CuZrF6 (C2/m)

The starting structure is Materials Project mp-2619703.

How was it computed?
Our DFT code relaxed the cell in r2SCAN, with our DFT code's soft PAW datasets, plane waves to 500 eV, Gaussian smearing of 0.02 eV. That geometry also served for local-orbital PBEsol+U (SIESTA; U = 5 eV on Cu 3d). A copy was also relaxed with PBEsol (our DFT code) and the machine-learned potential SevenNet-0.

Computing times, on virtual CPUs of a shared AMD EPYC server
Method | k-points | One run
r2SCAN (our DFT code) | 6×6×6 | 90 s on 1 CPU
r2SCAN (VASP) | 6×6×6 | not given
PBEsol (our DFT code) | 6×6×6 | 44 s on 1 CPU
PBEsol+U (SIESTA) | 6×6×6 | not given
r2SCAN+rVV10 (our DFT code) | 6×6×6 | 69 s on 1 CPU
mBEEF (VASP) | 6×6×6 | not given
HSE06 (our DFT code) | 6×6×6 | 61 s on 6 CPUs
SevenNet-0 | n/a | under 1 s on 1 CPU
PBEsol+DMFT (w2dynamics) | 8×8×8 | not given
One run is the wall time to compute the 8-atom cell from scratch, at fixed geometry with those k-points, plus any analysis of its bands, orbitals and charges, which differs between methods. DMFT's k-points and times are for primitive cells, which can have fewer atoms, and one run covers its bands and all the iterations of its loop.

Bulk CuZrF6 was computed with parallel spins. At its relaxed geometry under PBEsol, the lower of two antiparallel starts ends within 15 meV per magnetic atom, so the true order is left open.

Where are the atoms?
The crystal is monoclinic (C2/m). Its primitive cell in fractional coordinates:
a, b, c = 5.546, 5.546, 5.618 Å; α, β, γ = 118.44°, 118.44°, 90.98°
F 0.756 0.244 0
F 0.244 0.756 0
F 0.2016 0.2016 0.9171
F 0.7984 0.7984 0.0829
F 0.308 0.308 0.5254
F 0.692 0.692 0.4746
Cu 0 0 0
Zr 0.5 0.5 0

Zr has 6 F at 1.98 to 2.03 Å; Cu has 6 F at 1.92 to 2.20 Å.

What does the calculation predict?
Band gap (eV): r2SCAN gives 0.89, PBEsol gives 0.00, PBEsol+U gives 2.49
Formation energy (eV/atom): r2SCAN gives −3.168, PBEsol gives −2.854, SevenNet-0 gives −2.801
Spin moment per atom (μB): r2SCAN gives 0.12, PBEsol gives 0.12, PBEsol+U gives 0.12
Volume per atom (Å³): r2SCAN gives 15.85, PBEsol gives 16.01, SevenNet-0 gives 16.76
Highest TO phonon at Γ (cm⁻¹): PBEsol gives 651, SevenNet-0 gives 596

In r2SCAN the valence edge is mainly Cu d; the conduction edge is mainly Cu d. Dynamical mean-field theory (PBEsol+DMFT in w2dynamics; U = 9.4 eV and J = 0.98 eV on Cu d; a static U of 12 eV on F p) describes the paramagnet at 600 K. Such results depend on U and J, and a gap is typically 0.6 eV off. The paramagnet is an insulator, whose states are 75% Cu d just below the gap and 13% just above. It has a gap of about 6.0 eV and unscreened d moments of up to 1.0 μB.

What is known of its stability?
At 0 K, PBEsol finds a vibration that is very soft or unstable. The hybrid HSE06 in our DFT code relaxes the crystal into a higher symmetry, or very nearly so.